Sb4As2TeS3 (Cm)

Sb4As2TeS3 was derived from Sb2AsS2 (C2/m) by replacing 25% of the S by Te in an ordered pattern.

Structure relaxed by r2SCAN+D3(BJ) in the program VASP. Also run on that structure: the hybrid HSE06+D3(BJ) (VASP) and the hybrid HSEsol (VASP). Relaxed separately: rev-vdW-DF2 (VASP).

Computing times, on virtual CPUs of a shared Intel Xeon server
Method | k-points | One run
r2SCAN+D3(BJ) (VASP) | 9×9×3 | 3.9 min on 6 CPUs
rev-vdW-DF2 (VASP) | 9×9×3 | 2.4 min on 4 CPUs
r2SCAN-L (VASP) | 9×9×3 | 4.3 min on 2 CPUs
HSEsol (VASP) | 5×5×2 | 12 min on 16 CPUs
HSE06+D3(BJ) (VASP) | 10×10×4 | 1.8 h on 16 CPUs
One run is the wall time to compute the 10-atom cell from scratch, at fixed geometry with those k-points, plus any analysis of its bands, orbitals and charges, which differs between methods. HSE06+D3(BJ) (VASP) takes its exact exchange from every second k-point along each axis.

Spin-orbit coupling is left out of the properties listed below, though the crystal holds Sb and Te. The formation energy's elemental references include the S8 molecule. HSEsol is HSE06's screened hybrid on PBEsol in place of PBE. The density of states is a broadened average over interpolated bands, and can be 20% or more from the value at the Fermi level itself.

Property | Method and value
Band gap (eV) | r2SCAN+D3(BJ) gives 0.33, HSE06+D3(BJ) gives 0.57, rev-vdW-DF2 gives 0.00, HSEsol gives 0.51
Formation energy (eV/atom) | r2SCAN+D3(BJ) gives −0.204, rev-vdW-DF2 gives −0.201
Volume per atom (Å³) | r2SCAN+D3(BJ) gives 26.04, rev-vdW-DF2 gives 25.94
Density of states within 0.4 eV of E_F (states/eV per atom) | rev-vdW-DF2 gives 0.07

In r2SCAN+D3(BJ) the gap is nearly direct; the valence edge is mainly Sb p and As p.

Its r2SCAN+D3(BJ) energy of mixing from Sb2AsS2 and Sb2AsTe2 in the C2/m structure is +4 meV/atom.

The crystal is monoclinic (Cm). Its primitive cell in extended XYZ format, in Å:
10
Lattice="5.5268 -2.0069 -0.1204 5.5268 2.0069 -0.1204 -5.7241 0 11.8623" pbc="T T T"
Te -1.742 0 8.663
S 7.244 0 2.909
S 3.94 0 0.985
S 1.387 0 10.945
As 1.421 0 5.828
As 3.84 0 5.519
Sb -1.411 0 3.838
Sb 6.638 0 7.495
Sb 1.516 0 1.188
Sb 3.815 0 10.74